Relaxed structures: ThAgPO

Films of ThAgPO with (100) faces were cut to different thicknesses. Each has the bulk's composition, and bare surfaces. Indices refer to the conventional cell of the ordered crystal (P4/nmm). The in-plane lattice was held at the bulk's, and all atoms relaxed.

The (100) surface of ThAgPO (P4/nmm), 4.0 Å film, relaxed in r2SCAN:
8
Lattice="3.973 0 0 0 8.8431 0 0 0 14.9751" pbc="T T F"
P 1.987 5.866 6.349
Ag 0 4.275 6.395
O 0 0.423 6.604
Th 1.987 1.508 7.225
Th 0 7.335 7.75
O 1.987 8.42 8.371
P 0 2.977 8.626
Ag 1.987 4.568 8.58

The (100) surface of ThAgPO (P4/nmm), 4.0 Å film, relaxed in PBEsol:
8
Lattice="3.9502 0 0 0 8.5912 0 0 0 14.9751" pbc="T T F"
P 1.975 5.67 6.335
Ag 0 4.141 6.388
O 0 0.419 6.605
Th 1.975 1.49 7.197
Th 0 7.101 7.778
O 1.975 8.172 8.37
P 0 2.921 8.64
Ag 1.975 4.45 8.587

The (100) surface of ThAgPO (P4/nmm), 5.9 Å film, relaxed in r2SCAN:
12
Lattice="3.973 0 0 0 8.8431 0 0 0 16.9502" pbc="T T F"
O 0 0.347 6.26
Ag 0 4.588 6.452
P 1.987 6.132 6.511
Th 1.987 1.203 6.638
P 0 2.584 8.475
Ag 1.987 4.331 8.475
Th 0 7.169 8.475
O 1.987 8.736 8.475
Th 1.987 1.203 10.312
P 1.987 6.132 10.439
Ag 0 4.588 10.498
O 0 0.347 10.69

The (100) surface of ThAgPO (P4/nmm), 5.9 Å film, relaxed in PBEsol:
12
Lattice="3.9502 0 0 0 8.5912 0 0 0 16.9502" pbc="T T F"
O 0 0.275 6.391
Ag 0 4.422 6.468
P 1.975 5.938 6.492
Th 1.975 1.211 6.657
P 0 2.559 8.475
Ag 1.975 4.252 8.475
Th 0 7.015 8.475
O 1.975 8.491 8.475
Th 1.975 1.211 10.293
Ag 0 4.422 10.482
P 1.975 5.938 10.458
O 0 0.275 10.559

The (100) surface of ThAgPO (P4/nmm), 7.9 Å film, relaxed in r2SCAN:
16
Lattice="3.973 0 0 0 8.8431 0 0 0 18.9253" pbc="T T F"
O 0 0.304 6.526
Ag 0 4.635 6.46
P 1.987 6.208 6.512
Th 1.987 1.353 6.784
Th 0 7.433 8.284
P 0 2.739 8.403
O 1.987 0.015 8.501
Ag 1.987 4.529 8.481
Ag 0 4.314 10.444
O 0 8.828 10.425
P 1.987 6.104 10.523
Th 1.987 1.41 10.641
Th 0 7.49 12.141
P 0 2.635 12.414
O 1.987 8.539 12.399
Ag 1.987 4.208 12.465

The (100) surface of ThAgPO (P4/nmm), 7.9 Å film, relaxed in PBEsol:
16
Lattice="3.9502 0 0 0 8.5912 0 0 0 18.9253" pbc="T T F"
O 0 0.279 6.539
Ag 0 4.452 6.467
P 1.975 5.976 6.506
Th 1.975 1.325 6.785
Th 0 7.19 8.32
P 0 2.653 8.442
O 1.975 0.002 8.512
Ag 1.975 4.368 8.489
Ag 0 4.223 10.436
O 0 8.589 10.413
P 1.975 5.938 10.483
Th 1.975 1.401 10.605
Th 0 7.266 12.14
P 0 2.616 12.419
O 1.975 8.312 12.386
Ag 1.975 4.139 12.458

The (100) surface of ThAgPO (P4/nmm), 9.9 Å film, relaxed in r2SCAN:
20
Lattice="3.973 0 0 0 8.8431 0 0 0 20.9004" pbc="T T F"
O 0 0.291 6.426
Ag 0 4.624 6.438
P 1.987 6.155 6.524
Th 1.987 1.26 6.692
P 0 2.638 8.432
Th 0 7.334 8.391
Ag 1.987 4.401 8.455
O 1.987 8.795 8.453
Th 1.987 1.258 10.45
Ag 0 4.344 10.45
P 1.987 6.174 10.45
O 0 8.802 10.45
Ag 1.987 4.401 12.446
O 1.987 8.795 12.448
P 0 2.638 12.468
Th 0 7.334 12.509
Th 1.987 1.26 14.209
P 1.987 6.155 14.376
O 0 0.291 14.474
Ag 0 4.624 14.463

The (100) surface of ThAgPO (P4/nmm), 9.9 Å film, relaxed in PBEsol:
20
Lattice="3.9502 0 0 0 8.5912 0 0 0 20.9004" pbc="T T F"
O 0 0.263 6.479
Ag 0 4.422 6.477
P 1.975 5.928 6.517
Th 1.975 1.263 6.711
P 0 2.593 8.449
Th 0 7.134 8.404
Ag 1.975 4.293 8.493
O 1.975 8.547 8.473
Th 1.975 1.279 10.45
Ag 0 4.242 10.45
P 1.975 6.006 10.45
O 0 8.556 10.45
Ag 1.975 4.293 12.407
O 1.975 8.547 12.427
P 0 2.593 12.451
Th 0 7.134 12.496
Th 1.975 1.263 14.189
O 0 0.263 14.421
Ag 0 4.422 14.424
P 1.975 5.928 14.384
